Relaxed structures from a DFT study of interstitial Cu in In2O3 (Ia-3)

They can include metastable forms and reference structures, such as a clean host or a free molecule. Learned potentials proposed many of the starting structures, and made any amorphous part.

A periodic cell (CuIn32O48, charge +2, net moment 1 μB), relaxed in DD-RSH-CAM:
81
Lattice="0 0 -10.1568 0 10.1568 0 10.1568 0 0" pbc="T T T"
In 10.14 5.075 -10.146
O 3.631 1.344 -9.198
O 6.409 3.688 -9.242
O 1.378 6.451 -9.216
O 8.738 8.803 -9.222
O 6.395 0.956 -8.752
O 9.155 1.399 -8.815
O 0.927 3.682 -8.791
O 3.687 4.109 -8.752
O 6.018 6.476 -8.842
O 4.088 8.734 -8.825
O 1.37 9.248 -8.812
O 8.794 6.092 -8.443
In 0.109 7.757 -8.076
In 5.014 2.502 -7.988
In 7.07 4.964 -7.717
In 2.88 0.002 -7.629
In 2.164 5.084 -7.631
In 7.927 10.147 -7.64
In 10.138 2.509 -7.287
In 5.05 7.625 -7.291
O 1.311 0.933 -6.504
O 3.702 6.056 -6.501
O 6.392 9.201 -6.493
O 4.071 1.404 -6.436
O 5.995 3.639 -6.446
O 8.773 4.197 -6.417
Cu 8.924 6.235 -6.373
O 0.9 6.451 -6.426
O 9.139 8.629 -6.449
O 8.721 1.352 -6.068
O 1.424 3.667 -6.058
O 6.526 6.429 -6.08
O 3.641 8.805 -6.065
In 5.032 0.019 -5.088
In 2.534 2.137 -5.076
In 7.578 2.883 -5.082
In 5.044 5.076 -5.081
In 2.532 7.282 -5.082
In 10.127 10.144 -5.086
In 7.481 8.069 -5.011
In 0.239 4.816 -4.816
O 8.813 6.397 -4.361
O 6.466 1.353 -4.117
O 3.631 3.725 -4.115
O 1.371 8.791 -4.129
O 3.703 0.963 -3.666
O 0.934 1.408 -3.737
O 9.15 3.626 -3.655
O 6.412 4.113 -3.683
O 4.097 6.493 -3.745
O 5.979 8.779 -3.712
O 8.757 9.163 -3.666
O 1.369 6.055 -3.605
In 5.046 2.532 -2.893
In 10.13 7.621 -2.908
In 2.163 10.151 -2.553
In 7.229 0.021 -2.529
In 7.913 5.036 -2.504
In 2.904 5.064 -2.517
In 5.045 7.62 -2.195
In 10.145 2.51 -2.145
O 8.776 0.978 -1.424
O 6.021 1.416 -1.358
O 4.08 3.651 -1.356
O 1.321 4.107 -1.41
O 6.402 6.052 -1.422
O 9.127 6.474 -1.363
O 0.935 8.735 -1.374
O 3.702 9.184 -1.434
O 1.397 1.343 -0.977
O 3.643 6.426 -0.986
O 6.461 8.812 -0.979
O 8.715 3.741 -0.915
In 5.044 0.001 -0.017
In 10.129 0.015 -0.044
In 7.582 2.166 -0.006
In 2.51 2.882 -0.003
In 5.022 5.072 -0.035
In 7.565 7.297 -0.001
In 2.538 7.978 -0.048
